Computed properties of Y2BiNbO7 (Imma)

Y2BiNbO7 was built from Y2BiTaO7 (Imma; itself made from Tb2Ti2O7 by substitution) by replacing Ta by Nb.

How was it computed?
We optimised the atoms and lattice with plane-wave PBE in Quantum ESPRESSO, keeping the symmetry. We then ran the hybrid HSE06 (VASP) on the result. For comparison we relaxed it with the machine-learned potential MACE-MPA-0.

Computing times, on virtual CPUs of a shared server
Method | k-points | One run
PBE (Quantum ESPRESSO) | 4×4×4 | 3.8 min on 16 CPUs
HSE06 (VASP) | 2×2×2 | not given
MACE-MPA-0 | n/a | 1 s on 1 CPU
One run is the wall time to compute the 22-atom cell from scratch, at fixed geometry with those k-points, plus any analysis of its bands, orbitals and charges, which differs between methods.

A machine-learned potential finds that this structure, once disturbed, distorts and gains at least 27 meV per atom. Spin-orbit coupling is left out of the properties listed below, though the crystal holds Bi. In PBE, the valence edge lies off the points of symmetry and was only roughly located, which at times puts the hole mass 10% or more off.

Where are the atoms?
The crystal is orthorhombic, Imma (No. 74), with a = 7.471 Å, b = 7.661 Å, c = 10.833 Å. Its sites are O 4e (0, 3/4, 0.1358), 4e (0, 1/4, 0.4794), 4e (0, 1/4, 0.1221), 16j (0.199, 0.012, 0.6248); Y 4d (1/4, 1/4, 3/4), 4a (0, 0, 0); Nb 4b (0, 0, 1/2); Bi 4c (1/4, 1/4, 1/4). Nb has 6 O at 1.93 to 2.01 Å; Bi has 6 O at 2.33 to 2.45 Å.

What does the calculation predict?
Property | Method and value
Band gap (eV) | PBE gives 2.14, HSE06 gives 3.09
Formation energy (eV/atom) | PBE gives −2.728, MACE-MPA-0 gives −2.871
Volume per atom (Å³) | PBE gives 14.09, MACE-MPA-0 gives 14.31
Bulk modulus (GPa) | MACE-MPA-0 gives 149
Harmonic-mean electron mass (m_e) | PBE gives 0.761
Harmonic-mean hole mass (m_e) | PBE gives 2.50

In PBE the gap is nearly direct; the valence edge is mainly O p.

What is known of its stability?
At 0 K, MACE-MPA-0 finds it unstable, with imaginary vibration at the zone centre (down to 131i cm⁻¹).